Crystal record: Ti6FeTeS (P-6)

Ti6FeTeS was derived from Zr6FeTe2 (P-62m) by replacing 50% of the Te by S in an ordered pattern, then replacing Zr by Ti.

VASP relaxed the cell in r2SCAN, with PBE PAW potentials (S, Ti_sv, Fe, Te), a 450 eV cutoff, Gaussian smearing of 0.1 eV. That geometry also served for LDA (GPAW). A copy was also relaxed with PBEsol (VASP) and the machine-learned potential PET-OMat-S.

Computing times, on virtual CPUs of a shared AMD EPYC server
Method | k-points | One run
r2SCAN (VASP) | 5×5×9 | not given
r2SCAN (GPAW) | 5×5×9 | 9.8 min on 8 CPUs
PBEsol (VASP) | 5×5×9 | not given
LDA (GPAW) | 5×5×9 | 4 min on 2 CPUs
LAK (VASP) | 5×5×9 | not given
PET-OMat-S | n/a | under 1 s on 1 CPU
One run is the wall time to compute the 9-atom cell from scratch, at fixed geometry with those k-points, plus any analysis of its bands, orbitals and charges, which differs between methods.

The properties listed below are for a state with no moment on Fe. The formation energy's elemental references include the S8 molecule. The density of states is a broadened average over interpolated bands, and can be 20% or more from the value at the Fermi level itself.

data_Ti6FeTeS
_symmetry_space_group_name_H-M 'P-6'
_symmetry_Int_Tables_number 174
_cell_length_a 7.039
_cell_length_b 7.039
_cell_length_c 3.316
_cell_angle_alpha 90
_cell_angle_beta 90
_cell_angle_gamma 120
loop_
_atom_site_label
_atom_site_fract_x
_atom_site_fract_y
_atom_site_fract_z
Fe1 0 0 0
Ti1 0.2524 0.012 0.5
Ti2 0.6064 0.033 0
S1 0.6667 0.3333 0.5
Te1 0.3333 0.6667 0.5

At 0 K, PET-OMat-S finds no imaginary vibration in a supercell of 36 atoms.

Property | r2SCAN | PBEsol | PET-OMat-S | LDA
Formation energy (eV/atom) | −0.585 | −0.665 | −0.582 | n/a
Volume per atom (Å³) | 15.81 | 15.33 | 15.96 | n/a
Bulk modulus (GPa) | n/a | n/a | 128 | n/a
Density of states at E_F (states/eV per atom) | 0.90 | 1.00 | n/a | 1.05

It has no band gap in r2SCAN, and the states at the Fermi level are mainly Ti d.